CdYPd (P-62m)

CdYPd was built from MgCePd (P-62m) by replacing Mg by Cd, then replacing Ce by Y.

Method
VASP relaxed the cell in PBEsol, with PBE PAW potentials (Y_sv, Pd, Cd), a 500 eV cutoff, Gaussian smearing of 0.1 eV. A copy was also relaxed with the machine-learned potential SevenNet-0.

Computing times, on virtual CPUs of a shared Intel Xeon (Granite Rapids) server
Method | k-points | One run
PBEsol (VASP) | 5×5×7 | not given
r2SCAN (our DFT code) | 5×5×7 | 63 s on 1 CPU
SevenNet-0 | n/a | under 1 s on 1 CPU
One run is the wall time to compute the 9-atom cell from scratch, at fixed geometry with those k-points, plus any analysis of its bands, orbitals and charges, which differs between methods.

The density of states is a broadened average over interpolated bands, and can be 20% or more from the value at the Fermi level itself.

Structure
{"space_group": "P-62m (No. 189)", "abc_angstrom": [7.514, 7.514, 3.858], "angles": [90, 90, 120], "sites": [["Cd", "3f", 0, 0.2586, 0], ["Pd", "1b", 0, 0, 0.5], ["Pd", "2c", 0.3333, 0.6667, 0], ["Y", "3g", 0, 0.5969, 0.5]]}

Stability
At 0 K, PBEsol in our DFT code finds no imaginary vibration at the zone centre.

Properties
Property | Method and value
Formation energy (eV/atom) | PBEsol gives −0.697, SevenNet-0 gives −0.707
Volume per atom (Å³) | PBEsol gives 20.96, SevenNet-0 gives 22.12
Bulk modulus (GPa) | SevenNet-0 gives 77
Density of states at E_F (states/eV per atom) | PBEsol gives 0.73
Shear modulus (GPa) | SevenNet-0 gives 12
Debye temperature from elasticity (K) | SevenNet-0 gives 153
Highest phonon at Γ (cm⁻¹) | SevenNet-0 gives 134

It has no band gap in PBEsol.

Experiment
The measured lattice constant a is 7.56 Å (Johnscher et al., 2025), while PBEsol gives 7.514 Å. The measured lattice constant c is 3.847 Å (Johnscher et al., 2025), while PBEsol gives 3.859 Å. The measured volume per atom is 21.16 Å³ (Johnscher et al., 2025), while PBEsol gives 20.96 Å³.